Relaxed structures from a DFT study of Ni on La's site in La2O3 (P-3m1)

They can include metastable forms and reference structures, such as a clean host or a free molecule. Learned potentials proposed many of the starting structures, and made any amorphous part.

A periodic cell (La47NiO72, atomic moments summing to 1 μB), relaxed in r2SCAN:
120
Lattice="-11.8058 -6.8161 0 0 -13.6322 0 -7.8705 0 12.2532" pbc="T T T"
O -11.805 -13.653 0.05
O -9.835 -10.19 0.008
O -7.915 -6.796 0.062
O -10.032 -17.132 0.35
La -9.784 -14.704 1.481
La -5.86 -14.723 1.508
La -11.798 -11.346 1.502
La -7.852 -11.307 1.501
La -3.892 -11.3 1.498
La -1.974 -7.977 1.484
La -9.881 -7.915 1.495
La -5.92 -7.934 1.506
La -7.812 -4.508 1.484
La -3.904 -4.525 1.494
La -1.915 -1.078 1.499
Ni -10.972 -17.671 1.962
O -11.738 -16.047 2.074
O -7.836 -15.872 2.146
O -2.114 -12.549 2.137
O -9.956 -5.519 2.078
O -9.818 -12.457 2.16
O -5.883 -12.457 2.157
O -11.791 -9.09 2.209
O -7.9 -9.05 2.176
O -3.947 -9.029 2.206
O -5.881 -5.658 2.156
O -1.96 -5.679 2.154
O -3.902 -2.247 2.155
O -11.694 -18.084 3.681
O -13.718 -14.764 3.914
O -9.833 -14.741 3.903
O -9.842 -7.873 3.934
O -7.874 -4.543 3.908
O -3.923 -4.525 3.944
O -5.89 -14.747 3.959
O -11.793 -11.345 3.958
O -7.851 -11.327 3.953
O -3.928 -11.301 3.978
O -13.748 -7.92 3.99
O -5.913 -7.93 3.965
La -13.709 -19.233 4.462
La -11.781 -15.88 4.635
La -7.863 -15.89 4.595
La -13.758 -12.481 4.592
La -9.815 -12.469 4.61
La -5.882 -12.465 4.603
La -11.796 -9.069 4.622
La -7.886 -9.055 4.608
La -3.919 -9.04 4.617
La -5.891 -5.658 4.608
La -9.847 -5.635 4.644
La -3.909 -2.253 4.597
O -13.638 -17.02 6.037
O -9.885 -17.043 6.042
O -11.787 -6.635 6.05
O -15.708 -13.63 6.095
O -11.786 -13.625 6.115
O -7.889 -13.616 6.109
O -13.779 -10.215 6.095
O -9.82 -10.187 6.102
O -7.874 -6.802 6.139
O -5.923 -3.439 6.103
O -3.977 -13.593 6.162
O -5.904 -10.2 6.172
La -13.751 -14.742 7.614
La -9.839 -14.722 7.642
La -15.739 -11.359 7.618
La -11.804 -11.323 7.625
La -13.819 -7.896 7.604
La -9.818 -7.911 7.639
La -7.848 -4.554 7.637
La -11.832 -4.52 7.636
La -5.913 -1.116 7.622
La -15.804 -18.195 7.654
La -7.881 -11.338 7.663
La -5.919 -7.991 7.67
O -15.742 -9.089 8.246
O -11.825 -9.024 8.216
O -15.712 -15.905 8.287
O -11.799 -15.876 8.288
O -13.767 -12.48 8.27
O -9.844 -12.46 8.309
O -5.94 -12.485 8.33
O -7.886 -9.08 8.332
O -5.885 -5.724 8.299
O -13.823 -5.626 8.313
O -9.843 -5.633 8.277
O -7.886 -2.277 8.25
O -11.819 -11.337 10.046
O -17.689 -7.946 10.036
O -13.833 -7.891 10.046
O -9.833 -7.898 10.039
O -13.773 -14.743 10.052
O -9.855 -14.728 10.058
O -15.752 -11.357 10.065
O -7.903 -11.351 10.13
O -7.846 -4.59 10.067
O -11.834 -4.525 10.089
O -15.83 -18.145 10.185
O -17.72 -14.838 10.175
La -15.674 -15.862 10.718
La -11.784 -15.87 10.737
La -17.702 -12.515 10.737
La -13.757 -12.464 10.731
La -15.751 -9.082 10.72
La -11.823 -9.039 10.708
La -13.804 -5.651 10.741
La -9.854 -5.649 10.733
La -7.872 -2.267 10.722
La -17.807 -19.356 10.839
La -9.856 -12.474 10.803
La -7.969 -9.111 10.843
O -10.09 -9.991 12.108
O -7.829 -0.287 12.107
O -13.788 -17.004 12.249
O -15.736 -13.627 12.249
O -11.839 -13.622 12.175
O -13.822 -10.171 12.233
O -11.804 -6.801 12.243
O -9.834 -3.434 12.211

A periodic cell (La47NiO72, charge +2, atomic moments summing to 1 μB), relaxed in r2SCAN:
120
Lattice="-11.8058 -6.8161 0 0 -13.6322 0 -7.8705 0 12.2532" pbc="T T T"
O -3.925 -13.604 0.038
O -5.895 -10.206 0.006
O -3.883 -6.882 0.029
O -7.904 -6.789 0.038
O -7.918 -13.656 0.06
O -11.777 -13.822 0.151
O -11.867 -20.144 0.29
O -0.805 -10.162 0.829
La -9.716 -14.765 1.391
La -2.019 -7.932 1.448
La -5.881 -14.754 1.51
La -11.786 -11.399 1.511
La -7.868 -11.351 1.522
La -3.942 -11.362 1.543
La -9.841 -7.958 1.49
La -5.915 -7.946 1.515
La -7.922 -4.503 1.474
La -3.946 -4.547 1.505
La -1.966 -1.153 1.503
Ni -11.874 -18.899 1.813
O -10.063 -5.594 2.02
O -1.89 -12.469 2.098
O -11.794 -9.11 2.128
O -5.921 -5.663 2.142
O -1.975 -5.695 2.145
O -7.816 -15.895 2.198
O -9.812 -12.514 2.157
O -5.897 -12.478 2.179
O -7.881 -9.079 2.174
O -3.943 -9.085 2.178
O -3.931 -2.28 2.159
O -11.828 -18.06 3.556
O -9.974 -14.876 3.785
O -13.627 -14.848 3.816
O -11.798 -11.372 3.945
O -3.917 -11.371 3.948
O -13.767 -7.936 3.925
O -9.841 -7.907 3.902
O -7.929 -4.575 3.898
O -3.929 -4.555 3.948
O -5.903 -14.757 3.964
O -7.89 -11.37 3.981
O -5.889 -7.951 3.971
La -13.728 -19.28 4.574
La -7.886 -15.912 4.585
La -9.853 -12.572 4.575
La -13.769 -12.54 4.583
La -5.9 -12.49 4.622
La -11.801 -9.09 4.59
La -7.88 -9.083 4.612
La -3.893 -9.075 4.595
La -5.925 -5.661 4.579
La -9.911 -5.639 4.562
La -3.94 -2.27 4.606
La -11.795 -15.964 4.789
O -13.645 -17.094 6.041
O -9.927 -17.112 6.046
O -11.81 -6.65 6.009
O -15.604 -13.663 6.063
O -11.769 -13.707 6.102
O -7.963 -13.723 6.1
O -13.776 -10.198 6.117
O -9.869 -10.19 6.135
O -5.882 -10.236 6.111
O -15.736 -6.816 6.139
O -7.886 -6.801 6.139
O -5.951 -3.422 6.071
La -15.766 -18.21 7.62
La -15.695 -11.343 7.614
La -11.761 -11.309 7.635
La -7.874 -11.347 7.638
La -9.788 -7.955 7.647
La -5.873 -7.976 7.601
La -13.832 -7.932 7.619
La -7.846 -4.607 7.608
La -13.731 -14.724 7.67
La -9.811 -14.74 7.704
La -11.804 -4.566 7.687
La -5.948 -1.139 7.661
O -15.684 -15.917 8.229
O -5.845 -5.68 8.242
O -11.766 -15.904 8.327
O -9.834 -12.492 8.329
O -5.933 -12.514 8.286
O -13.716 -12.45 8.3
O -15.793 -9.076 8.305
O -7.837 -9.092 8.268
O -11.826 -9.024 8.27
O -13.78 -5.68 8.307
O -9.832 -5.69 8.324
O -7.883 -2.342 8.323
O -15.759 -18.207 10.048
O -17.685 -14.742 10.02
O -13.715 -14.707 10.092
O -15.705 -11.354 10.078
O -11.741 -11.3 10.13
O -7.856 -11.348 10.08
O -9.802 -7.973 10.108
O -13.816 -7.936 10.084
O -11.807 -4.562 10.133
O -7.836 -4.634 10.1
O -9.767 -14.74 10.184
O -17.788 -7.912 10.182
La -15.701 -15.912 10.694
La -17.632 -12.508 10.696
La -13.706 -12.445 10.749
La -11.853 -9.016 10.698
La -13.812 -5.657 10.749
La -9.851 -5.701 10.74
La -7.868 -2.406 10.74
La -17.722 -19.246 10.819
La -11.786 -15.899 10.765
La -9.79 -12.473 10.813
La -15.778 -9.076 10.751
La -7.79 -9.106 10.794
O -17.405 -16.831 12.147
O -13.778 -17.033 12.227
O -17.7 -10.233 12.238
O -9.904 -10.184 12.224
O -9.807 -3.437 12.228

A periodic cell (La23NiO36, charge -1, atomic moments summing to 1.9 μB), relaxed in r2SCAN:
60
Lattice="7.8705 0 -6.1266 -3.9353 6.8161 -6.1266 3.9353 6.8161 6.1266" pbc="T T T"
O 5.954 5.769 -8.365
O 1.91 5.758 -8.336
La 3.948 4.551 -7.634
La 5.919 7.939 -7.6
La 1.94 7.972 -7.6
O 3.939 9.106 -7.381
O 5.702 3.548 -6.277
O 3.963 6.53 -6.062
O 7.855 6.67 -6.094
O -0.128 6.928 -6.096
O 6.156 10.417 -6.061
La 3.937 9.103 -4.76
La 4.051 2.265 -4.626
La 5.907 5.592 -4.647
La 1.988 5.668 -4.646
La -1.994 5.8 -4.63
La 7.89 9.133 -4.648
La -0.087 9.162 -4.64
La 5.999 12.564 -4.646
Ni 7.879 2.287 -4.307
O 1.969 7.99 -4.076
O 5.887 7.956 -4.081
O 3.961 11.363 -4.085
O -0.034 4.56 -4.016
O 6.248 1.348 -3.9
O 7.882 4.17 -3.905
O 3.925 4.505 -3.922
O -2.296 8.161 -3.903
O 7.932 11.392 -3.924
O 3.939 9.103 -2.252
O 3.978 2.21 -2.238
O 0.003 2.292 -2.204
O 1.928 5.73 -2.241
O 5.993 5.718 -2.207
O 9.76 5.706 -2.239
O -0.017 9.024 -2.201
O 7.869 9.05 -2.248
O 2.024 12.54 -2.247
La 1.998 7.969 -1.582
La 5.895 7.991 -1.586
La 3.926 11.355 -1.589
La 1.961 1.175 -1.525
La -0.008 4.545 -1.526
La 3.925 4.556 -1.505
La 7.898 4.588 -1.473
La 9.864 7.971 -1.526
La 0.011 11.394 -1.508
O 0.004 13.413 -0.15
O 2.179 3.536 -0.15
O 3.964 6.854 -0.089
O 1.976 10.223 -0.086
O 5.885 10.25 -0.092
O 8.031 6.904 0.033
O 5.635 3.552 0.066
La 1.897 5.618 1.5
La 5.876 5.699 1.481
La 3.94 9.107 1.457
O 1.993 7.936 2.108
O 5.926 8.008 2.109
O 3.897 4.605 2.204

A periodic cell (La23NiO36, charge -3), relaxed in r2SCAN:
60
Lattice="7.8705 0 -6.1266 -3.9353 6.8161 -6.1266 3.9353 6.8161 6.1266" pbc="T T T"
O 1.951 5.644 -8.334
O 5.908 5.755 -8.278
La 1.918 7.9 -7.682
La 3.951 4.538 -7.625
La 5.932 7.996 -7.627
O 3.888 9.111 -7.399
O 5.632 3.503 -6.258
O 0.055 6.738 -6.134
O 3.889 6.544 -6.048
O 6.174 10.258 -6.048
La 3.972 9.097 -4.781
La 3.963 2.256 -4.571
La 5.847 5.611 -4.613
La 1.949 5.669 -4.647
La -1.992 5.805 -4.587
La 7.886 9.091 -4.62
La 0.112 9.169 -4.612
La 5.988 12.519 -4.635
O 2.039 7.97 -4.051
O 3.97 11.352 -4.087
O 5.877 7.937 -4.041
O 5.779 1.072 -3.88
O -0.065 4.549 -3.937
O 3.887 4.489 -3.884
O 7.946 11.37 -3.927
O 7.803 4.671 -3.832
O -2.133 7.982 -3.806
O 1.905 5.751 -2.251
O 3.946 9.11 -2.258
O 5.821 5.722 -2.157
O 7.841 9.047 -2.202
O 0.051 9.07 -2.219
O 2.03 12.5 -2.211
O -0.024 2.279 -2.143
O 3.89 2.273 -2.06
O 9.791 5.707 -2.082
La 1.905 1.111 -1.454
La -0.032 4.559 -1.464
La 3.851 4.591 -1.481
La 7.805 4.615 -1.527
La 2.006 7.965 -1.532
La 5.874 7.98 -1.535
La 3.943 11.337 -1.545
La 0.006 11.377 -1.492
La 9.841 8.003 -1.411
O 1.888 3.823 -0.168
O 3.909 6.918 -0.056
O 0.029 13.351 -0.133
O 0.028 6.855 -0.006
O 7.813 6.867 -0.037
O 2.021 10.154 -0.042
O 5.815 10.217 -0.026
O 5.666 3.614 0.116
Ni 1.521 2.453 1.045
La 5.901 5.701 1.495
La 3.907 9.111 1.527
La 1.874 5.676 1.594
O 3.912 4.636 2.212
O 1.982 7.963 2.244
O 5.883 7.988 2.177

A periodic cell (La47NiO72, charge -2, atomic moments summing to 1 μB), relaxed in r2SCAN:
120
Lattice="-11.8058 -6.8161 0 0 -13.6322 0 -7.8705 0 12.2532" pbc="T T T"
O -11.804 -13.657 0.013
O -7.896 -6.809 0.017
La -9.818 -14.822 1.527
La -5.863 -14.75 1.516
La -11.803 -11.384 1.512
La -7.873 -11.348 1.499
La -3.889 -11.338 1.516
La -1.953 -8.021 1.519
La -9.891 -7.901 1.515
La -5.92 -7.94 1.513
La -3.926 -4.556 1.504
La -7.904 -4.504 1.532
La -1.92 -1.111 1.521
O -11.803 -15.961 2.137
O -9.885 -5.648 2.14
Ni -10.992 -17.706 2.23
O -7.804 -15.873 2.216
O -2.131 -12.594 2.198
O -9.83 -12.507 2.169
O -5.895 -12.479 2.168
O -11.794 -9.125 2.214
O -7.896 -9.073 2.167
O -3.956 -9.059 2.212
O -5.906 -5.671 2.172
O -1.966 -5.71 2.171
O -3.909 -2.279 2.169
O -7.866 -11.352 3.945
O -13.755 -14.782 3.971
O -9.822 -14.751 3.981
O -5.873 -14.753 3.977
O -11.802 -11.384 3.967
O -3.949 -11.321 3.996
O -13.749 -7.979 4.001
O -9.846 -7.934 3.971
O -5.923 -7.945 3.965
O -7.847 -4.552 3.987
O -3.926 -4.548 3.954
O -11.788 -18.165 4.066
La -13.764 -19.301 4.536
La -11.784 -15.906 4.617
La -7.859 -15.904 4.632
La -13.769 -12.506 4.614
La -9.821 -12.493 4.618
La -5.901 -12.481 4.615
La -11.796 -9.106 4.642
La -7.882 -9.087 4.612
La -3.941 -9.067 4.64
La -9.835 -5.668 4.619
La -5.891 -5.68 4.622
La -3.921 -2.277 4.617
O -11.79 -13.621 6.148
O -7.864 -13.611 6.128
O -13.771 -10.248 6.12
O -9.821 -10.23 6.12
O -5.934 -10.221 6.139
O -3.929 -6.817 6.108
O -9.801 -3.391 6.142
O -5.892 -3.416 6.118
O -13.782 -17.009 6.153
O -3.956 -13.627 6.153
O -11.795 -6.832 6.155
O -7.867 -6.841 6.154
La -15.753 -18.188 7.643
La -13.774 -14.786 7.631
La -15.738 -11.364 7.629
La -13.77 -7.939 7.619
La -11.816 -4.549 7.611
La -7.87 -4.545 7.633
La -5.889 -1.119 7.648
La -9.838 -14.755 7.654
La -11.8 -11.384 7.655
La -7.869 -11.36 7.675
La -5.938 -7.967 7.66
La -9.831 -7.949 7.653
O -15.76 -15.908 8.282
O -11.8 -15.912 8.28
O -13.781 -12.507 8.283
O -9.821 -12.487 8.337
O -5.921 -12.487 8.332
O -15.731 -9.098 8.271
O -11.807 -9.098 8.272
O -7.884 -9.113 8.344
O -13.776 -5.671 8.288
O -9.845 -5.669 8.277
O -5.896 -5.688 8.28
O -7.862 -2.267 8.277
O -15.752 -18.203 10.081
O -17.743 -14.767 10.082
O -13.763 -14.773 10.056
O -9.864 -14.762 10.073
O -15.744 -11.367 10.066
O -11.816 -11.393 10.067
O -17.676 -7.944 10.06
O -13.811 -7.925 10.057
O -9.825 -7.932 10.068
O -7.869 -4.591 10.058
O -11.813 -4.546 10.065
O -7.876 -11.367 10.156
La -15.759 -15.915 10.746
La -11.808 -15.902 10.736
La -17.71 -12.508 10.744
La -13.769 -12.51 10.742
La -15.742 -9.093 10.738
La -11.808 -9.09 10.736
La -13.784 -5.673 10.742
La -9.846 -5.681 10.74
La -7.866 -2.272 10.739
La -17.739 -19.322 10.836
La -9.832 -12.487 10.833
La -7.891 -9.115 10.844
O -10.102 -10.078 12.115
O -7.849 -0.308 12.123
O -13.754 -17.029 12.246
O -17.496 -16.909 12.199
O -15.717 -13.626 12.239
O -11.837 -13.643 12.211
O -17.709 -10.267 12.235
O -13.825 -10.199 12.237
O -11.835 -6.804 12.247
O -9.831 -3.468 12.237

A periodic cell (La23NiO36, charge -2, atomic moments summing to 1 μB), relaxed in r2SCAN:
60
Lattice="7.8705 0 -6.1266 -3.9353 6.8161 -6.1266 3.9353 6.8161 6.1266" pbc="T T T"
O 1.997 5.693 -8.354
O 3.939 9.093 -8.257
O 5.931 5.64 -8.242
La 5.906 7.963 -7.769
La 2.001 7.965 -7.72
La 3.946 4.522 -7.638
O 0.013 6.737 -6.182
O 5.77 3.444 -6.085
O 3.915 6.793 -6.143
O 5.947 10.232 -6.149
La 5.862 5.665 -4.672
La -0.046 9.118 -4.664
La 3.958 9.111 -4.711
La 5.975 12.516 -4.669
La 3.946 2.277 -4.622
La -1.954 5.674 -4.61
La 1.924 5.713 -4.643
La 7.9 9.059 -4.645
Ni 6.941 2.8 -4.223
O 5.949 1.145 -4.062
O 7.856 4.499 -4.11
O 3.863 4.565 -3.985
O -1.802 7.841 -3.984
O 1.964 7.998 -4.043
O 5.911 7.97 -4.014
O 3.976 11.377 -4.019
O 0.005 4.514 -3.925
O 7.899 11.329 -3.944
O 3.946 9.104 -2.267
O 3.934 2.22 -2.192
O 1.94 5.733 -2.211
O 5.92 5.732 -2.249
O 9.788 5.67 -2.225
O 0.02 9.097 -2.216
O 7.904 9.063 -2.18
O 2.017 12.501 -2.224
O 0 2.264 -2.119
La 3.933 4.542 -1.556
La 7.837 4.519 -1.607
La 1.984 7.981 -1.562
La 5.903 7.971 -1.554
La 0.001 11.382 -1.554
La 3.964 11.371 -1.562
La 1.951 1.129 -1.451
La 0.058 4.505 -1.425
La 9.875 7.927 -1.437
O 2.202 3.564 -0.201
O -0.008 13.348 -0.185
O 5.932 3.481 -0.069
O 3.973 6.888 -0.057
O 5.871 10.226 -0.068
O 7.851 6.846 -0.011
O 0.077 6.855 0.001
O 2.017 10.165 -0.017
La 1.94 5.655 1.479
La 5.936 5.703 1.473
La 3.929 9.079 1.516
O 3.951 4.582 2.127
O 1.998 7.938 2.198
O 5.884 7.961 2.193

A periodic cell (La23NiO36, charge -2, atomic moments summing to 1 μB), relaxed in r2SCAN:
60
Lattice="7.8705 0 -6.1266 -3.9353 6.8161 -6.1266 3.9353 6.8161 6.1266" pbc="T T T"
O 1.972 5.723 -8.369
O 5.983 5.674 -8.275
La 6.021 7.911 -7.685
La 3.968 4.51 -7.646
La 1.986 7.94 -7.638
O 4.033 9.051 -7.33
O 5.627 3.447 -6.276
O 0.033 6.795 -6.154
O 3.926 6.488 -6.041
O 6.196 10.413 -6.036
La 3.979 9.122 -4.781
La 5.858 5.628 -4.684
La 7.92 9.108 -4.669
La 6.039 12.515 -4.669
La 3.986 2.257 -4.615
La -1.915 5.737 -4.597
La 1.998 5.683 -4.639
La -0.033 9.15 -4.632
O 2.007 8.011 -4.083
O 5.905 7.951 -4.113
O 3.999 11.369 -4.075
O 6.114 1.224 -3.973
Ni 7.203 2.673 -4.025
O 7.89 4.351 -4.021
O 0.027 4.527 -3.934
O 3.923 4.49 -3.915
O -1.87 7.936 -3.897
O 7.973 11.369 -3.934
O 5.976 5.728 -2.262
O 7.879 9.023 -2.277
O 3.986 9.109 -2.266
O 3.98 2.194 -2.18
O 1.969 5.744 -2.219
O 9.769 5.679 -2.221
O 0.076 9.089 -2.179
O 2.056 12.519 -2.224
O 0.021 2.271 -2.144
La 2.052 7.982 -1.574
La 5.922 7.969 -1.589
La 3.973 11.367 -1.574
La 1.962 1.148 -1.451
La 0.073 4.514 -1.458
La 3.964 4.538 -1.517
La 7.861 4.551 -1.535
La 9.872 7.971 -1.475
La 0.03 11.408 -1.522
O 2.213 3.564 -0.178
O 0.042 13.393 -0.182
O 3.999 6.882 -0.073
O 5.902 10.205 -0.058
O 5.76 3.615 0.012
O 0.051 6.758 -0.005
O 7.923 6.88 0
O 2.077 10.188 -0.044
La 1.944 5.65 1.497
La 5.93 5.703 1.486
La 3.961 9.094 1.494
O 3.929 4.612 2.179
O 2.024 7.931 2.152
O 5.919 7.984 2.189

A periodic cell (La23NiO36, charge +3, net moment 2 μB), relaxed in HSE06:
60
Lattice="7.8705 0 -6.1266 -3.9353 6.8161 -6.1266 3.9353 6.8161 6.1266" pbc="T T T"
O 3.916 9.166 -8.69
O 5.941 5.7 -8.269
O 1.989 5.755 -8.243
La 3.883 4.613 -7.683
La 5.772 8.03 -7.734
La 1.966 8.075 -7.662
O 5.763 10.234 -6.24
O 0.037 6.966 -6.101
O 4.07 7.013 -6.12
O 6.182 3.364 -5.916
O 7.998 6.518 -5.91
O 7.761 0.269 -5.785
O 7.28 3.302 -5.202
La 2.01 5.785 -4.671
La 5.904 5.936 -4.705
La 3.901 2.29 -4.592
La -1.958 5.66 -4.608
La -0.033 9.097 -4.646
La 8.019 9.101 -4.557
La 3.97 9.164 -4.551
La 5.866 12.525 -4.555
Ni 7.798 1.472 -4.275
O 4.038 4.598 -4.168
O -2.178 8.01 -4.109
O 5.964 1.185 -4.005
O 0.059 4.617 -4.027
O 1.99 8.057 -3.97
O 5.994 8.091 -3.922
O 7.852 11.367 -3.945
O 3.918 11.416 -3.833
O 6.121 5.722 -2.387
O 9.83 5.614 -2.276
O 2.076 5.768 -2.291
O 3.97 2.317 -2.241
O -0.052 8.988 -2.16
O 0.016 2.356 -2.132
O 3.982 9.102 -2.087
O 8.056 9.135 -2.05
O 1.903 12.59 -1.97
La 0.181 4.645 -1.571
La 4.058 4.607 -1.626
La 2.028 8.001 -1.572
La 9.944 7.853 -1.548
La 6.01 7.994 -1.507
La -0.002 11.241 -1.536
La 3.928 11.411 -1.455
La 1.997 1.278 -1.412
La 7.886 4.562 -1.369
O 6.061 3.43 -0.138
O 2.364 3.68 -0.144
O 7.884 6.718 0.021
O 1.908 10.218 0.022
O 5.974 10.206 -0.034
O 4.023 6.701 0.059
La 2.193 5.69 1.39
La 4.003 9.14 1.54
La 5.921 5.746 1.628
O 2.079 7.944 2.164
O 5.93 8 2.234
O 4.06 4.484 2.255

A periodic cell (La23NiO36, charge +2, net moment 1 μB), relaxed in HSE06:
60
Lattice="7.8705 0 -6.1266 -3.9353 6.8161 -6.1266 3.9353 6.8161 6.1266" pbc="T T T"
O 3.922 9.204 -8.71
O 2.002 5.746 -8.262
O 5.943 5.75 -8.32
La 3.931 4.588 -7.68
La 5.772 8.038 -7.747
La 2.007 8.06 -7.661
O 2.064 3.417 -6.153
O 5.877 3.481 -6.199
O 4.055 6.992 -6.176
O 2.158 10.204 -6.23
O 5.78 10.196 -6.227
O 0.047 6.956 -6.067
O 8.017 6.607 -5.896
O 7.763 0.326 -5.82
O 7.07 3.526 -5.333
La 5.918 5.783 -4.703
La 3.971 2.336 -4.597
La -1.947 5.674 -4.61
La 1.969 5.758 -4.609
La 7.996 9.044 -4.578
La -0.024 9.114 -4.642
La 5.9 12.523 -4.55
La 3.986 9.118 -4.547
Ni 7.792 1.57 -4.325
O -2.199 8.039 -4.128
O 5.993 1.178 -4.003
O 0.027 4.581 -4.02
O 3.973 4.621 -4.043
O 7.875 11.357 -3.975
O 1.994 8.034 -3.943
O 5.981 8.011 -3.936
O 3.951 11.388 -3.839
O 6.125 5.677 -2.357
O 0.075 2.323 -2.152
O 4.004 2.306 -2.222
O 9.851 5.638 -2.24
O 2.006 5.746 -2.211
O -0.05 9.013 -2.173
O 3.995 9.079 -2.081
O 8.001 9.099 -2.124
O 1.943 12.585 -1.977
La 4.03 4.601 -1.581
La 0.087 4.578 -1.451
La 9.955 7.931 -1.509
La 2.003 7.987 -1.548
La 6.016 7.954 -1.526
La 0.015 11.258 -1.52
La 3.959 11.383 -1.456
La 2.034 1.258 -1.415
La 7.912 4.551 -1.356
O 2.408 3.655 -0.086
O 7.888 6.711 0.027
O 1.916 10.204 -0.021
O 4.028 6.694 0.09
La 2.201 5.71 1.427
La 4.032 9.129 1.544
La 5.96 5.748 1.634
O 2.105 7.966 2.18
O 5.98 8.003 2.223
O 4.082 4.505 2.272

A periodic cell (La23NiO36, charge +1, net moment 4 μB), relaxed in HSE06:
60
Lattice="7.8705 0 -6.1266 -3.9353 6.8161 -6.1266 3.9353 6.8161 6.1266" pbc="T T T"
O 5.929 5.729 -8.338
O 1.949 5.782 -8.244
O 3.942 9.189 -8.211
La 3.89 4.598 -7.644
La 5.876 7.944 -7.582
La 1.981 8.03 -7.557
O 7.638 13.279 -6.317
O 2.003 3.434 -6.164
O 5.803 3.542 -6.23
O 4.031 6.848 -6.122
O 7.839 6.761 -6.067
O -0.111 6.906 -6.05
O 5.91 10.241 -6.111
La 3.991 2.28 -4.603
La -2.019 5.701 -4.616
La 1.945 5.682 -4.587
La 5.928 5.712 -4.595
La -0.093 9.101 -4.633
La 7.921 9.089 -4.563
La 5.966 12.575 -4.579
O 7.708 3.991 -4.545
La 3.953 9.103 -4.538
O -2.365 8.11 -4.08
O 6.209 1.318 -3.993
Ni 7.832 2.238 -3.994
O -0.032 4.544 -3.992
O 3.957 4.564 -3.988
O 1.963 7.975 -3.993
O 3.95 11.382 -3.954
O 5.927 7.986 -3.902
O 7.858 11.364 -3.884
O 9.655 5.557 -2.352
O 4.007 2.209 -2.254
O 0.011 2.27 -2.155
O 1.943 5.705 -2.199
O 6.07 5.689 -2.214
O -0.072 8.979 -2.226
O 1.979 12.532 -2.153
O 3.935 9.097 -2.123
O 7.942 9.094 -2.105
La 1.995 1.187 -1.49
La 0.018 4.53 -1.491
La 3.981 4.56 -1.539
La 9.899 7.817 -1.548
La 1.94 7.957 -1.548
La 5.945 7.981 -1.5
La -0.044 11.324 -1.52
La 3.922 11.387 -1.516
La 7.881 4.568 -1.264
O 2.354 3.524 -0.171
O 5.902 3.412 -0.021
O 3.955 6.738 -0.001
O 1.88 10.223 0.006
O 8.024 6.822 0.057
La 1.977 5.582 1.419
La 3.931 9.082 1.518
La 5.872 5.7 1.585
O 2.009 7.884 2.136
O 5.931 7.993 2.147
O 3.942 4.537 2.199

A periodic cell (La23NiO36, net moment 1 μB), relaxed in HSE06:
60
Lattice="7.8705 0 -6.1266 -3.9353 6.8161 -6.1266 3.9353 6.8161 6.1266" pbc="T T T"
O 4.041 9.157 -8.594
O 5.91 5.762 -8.387
O 1.954 5.736 -8.269
La 2.025 8.025 -7.789
La 3.948 4.572 -7.659
La 5.896 7.973 -7.64
O 5.681 3.69 -6.27
O 4.022 6.961 -6.217
O 5.848 10.141 -6.227
O 2.12 10.165 -6.2
O 1.926 3.446 -6.087
O 7.853 6.801 -6.073
O -0.06 6.784 -6.004
La 0.071 9.059 -4.66
La 3.918 2.331 -4.574
La 5.931 5.641 -4.631
La -2.014 5.692 -4.641
La 1.889 5.653 -4.577
La 3.968 9.062 -4.607
La 7.888 9.069 -4.584
La 5.933 12.564 -4.598
Ni 8.702 2.763 -4.178
O 7.948 4.386 -4.052
O -2.093 8.104 -4.085
O 5.693 1.1 -3.959
O 7.856 11.339 -3.955
O 3.987 11.354 -3.972
O -0.046 4.528 -3.919
O 3.921 4.61 -3.913
O 2.002 7.903 -3.942
O 5.925 7.923 -3.939
O 0.014 9.022 -2.256
O 5.958 5.648 -2.205
O 9.823 5.678 -2.249
O 3.944 9.077 -2.153
O 7.882 9.067 -2.159
O 2.015 12.497 -2.195
O -0.015 2.268 -2.116
O 1.934 5.616 -2.064
O 3.865 2.332 -2.018
La 0.015 11.348 -1.56
La 7.914 4.535 -1.487
La 3.996 4.611 -1.53
La 1.975 7.941 -1.523
La 5.931 7.942 -1.525
La 9.849 7.933 -1.462
La 3.963 11.353 -1.531
La 1.891 1.092 -1.43
La -0.112 4.523 -1.443
O 0 13.325 -0.184
O 7.85 6.783 -0.059
O 3.96 6.798 -0.02
O 1.942 10.211 -0.004
O 1.79 3.314 0.368
La 2.034 5.715 1.49
La 5.977 5.713 1.536
La 3.942 9.107 1.542
O 4.003 4.533 2.082
O 1.991 7.962 2.191
O 5.904 7.971 2.203

A periodic cell (La23NiO36, charge -1, net moment 2 μB), relaxed in HSE06:
60
Lattice="7.8705 0 -6.1266 -3.9353 6.8161 -6.1266 3.9353 6.8161 6.1266" pbc="T T T"
O 1.914 5.726 -8.303
O 5.931 5.746 -8.344
O 3.916 9.085 -8.008
La 3.943 4.544 -7.636
La 1.935 7.947 -7.594
La 5.904 7.942 -7.601
O 5.667 3.571 -6.278
O 3.927 6.726 -6.112
O 7.867 6.678 -6.08
O -0.118 6.898 -6.08
O 5.984 10.247 -6.12
La 3.934 9.084 -4.657
La 4.027 2.259 -4.611
La 5.937 5.583 -4.616
La 1.965 5.672 -4.607
La -2.013 5.787 -4.609
La -0.1 9.12 -4.611
La 7.884 9.084 -4.605
La 5.971 12.558 -4.608
O 7.903 4.279 -3.951
O -0.034 4.55 -3.986
O 5.897 7.927 -4.022
O 1.951 7.971 -4.026
O -2.201 8.11 -3.952
O 3.963 11.359 -4.019
O 6.109 1.237 -3.945
Ni 7.848 2.273 -3.88
O 3.928 4.527 -3.943
O 7.896 11.355 -3.938
O 3.97 2.22 -2.218
O 0.001 2.276 -2.161
O 1.94 5.709 -2.222
O 5.991 5.697 -2.197
O 9.784 5.679 -2.209
O -0.021 9.011 -2.187
O 7.867 9.047 -2.213
O 3.936 9.084 -2.248
O 2.01 12.51 -2.214
La 1.983 7.953 -1.56
La 5.896 7.962 -1.56
La 3.926 11.338 -1.556
La 1.963 1.156 -1.503
La -0.009 4.535 -1.507
La 3.941 4.542 -1.513
La 7.894 4.561 -1.472
La 9.861 7.946 -1.502
La 0.003 11.361 -1.507
O 2.24 3.546 -0.165
O -0.01 13.337 -0.151
O 3.98 6.844 -0.075
O 1.976 10.171 -0.076
O 5.859 10.233 -0.066
O 5.833 3.475 0.012
O 7.985 6.872 0.043
La 1.918 5.597 1.518
La 5.903 5.686 1.52
La 3.936 9.091 1.502
O 1.986 7.923 2.146
O 5.919 7.98 2.146
O 3.934 4.565 2.194
